Relaxed structures: SnSi3C4

In SnSi3C4, one C atom in 16 was replaced by B or N. All runs used one cell of 32 atoms, in which the atoms and the lattice relaxed.

B substituting for C in SnSi3C4 (P-43m), 1 in 16, spin-polarized, relaxed in r2SCAN (VASP):
{"group": "R3m", "cell": {"a": 12.893, "c": 7.824}, "sites": [["B", "3a", 0, 0, 0.4717], ["C", "9b", 0.0778, 0.1556, 0.1711], ["C", "9b", 0.167, 0.3339, 0.8146], ["C", "9b", 0.1793, 0.0896, 0.8379], ["C", "18c", 0.013, 0.2597, 0.5068], ["Si", "9b", 0.0869, 0.1739, 0.4193], ["Si", "9b", 0.1663, 0.0832, 0.084], ["Si", "18c", 0.0015, 0.2509, 0.7503], ["Sn", "3a", 0, 0, 0.7521], ["Sn", "9b", 0.1677, 0.3354, 0.0843]]}

B substituting for C in SnSi3C4 (P-43m), 1 in 16, spin-polarized, relaxed in PBE (VASP):
{"group": "R3m", "cell": {"a": 12.959, "c": 7.871}, "sites": [["B", "3a", 0, 0, 0.4722], ["C", "9b", 0.0778, 0.1556, 0.1709], ["C", "9b", 0.167, 0.3339, 0.8143], ["C", "9b", 0.1792, 0.0896, 0.8383], ["C", "18c", 0.013, 0.2596, 0.5069], ["Si", "9b", 0.0866, 0.1733, 0.4192], ["Si", "9b", 0.1661, 0.0831, 0.0841], ["Si", "18c", 0.0015, 0.2508, 0.7505], ["Sn", "3a", 0, 0, 0.7506], ["Sn", "9b", 0.1677, 0.3355, 0.0842]]}

N substituting for C in SnSi3C4 (P-43m), 1 in 16, spin-polarized, relaxed in r2SCAN (VASP):
{"group": "R3m", "cell": {"a": 12.782, "c": 7.824}, "sites": [["C", "9b", 0, 0.5, 0.4812], ["C", "9b", 0.0767, 0.1534, 0.1747], ["C", "9b", 0.1791, 0.0895, 0.8384], ["C", "18c", 0.0117, 0.2548, 0.5063], ["N", "3a", 0, 0, 0.4797], ["Si", "9b", 0.0848, 0.1696, 0.4152], ["Si", "9b", 0.1661, 0.083, 0.0835], ["Si", "18c", 0.0835, 0.4159, 0.4162], ["Sn", "3a", 0, 0, 0.7545], ["Sn", "9b", 0.0009, 0.5005, 0.7507]]}

N substituting for C in SnSi3C4 (P-43m), 1 in 16, spin-polarized, relaxed in PBE (VASP):
{"group": "R3m", "cell": {"a": 12.854, "c": 7.867}, "sites": [["C", "9b", 0, 0.5, 0.481], ["C", "9b", 0.0767, 0.1533, 0.1747], ["C", "9b", 0.1792, 0.0896, 0.8385], ["C", "18c", 0.0118, 0.255, 0.5063], ["N", "3a", 0, 0, 0.4793], ["Si", "9b", 0.0848, 0.1697, 0.4152], ["Si", "9b", 0.1661, 0.083, 0.0835], ["Si", "18c", 0.0835, 0.4159, 0.4162], ["Sn", "3a", 0, 0, 0.7546], ["Sn", "9b", 0.0009, 0.5004, 0.7507]]}
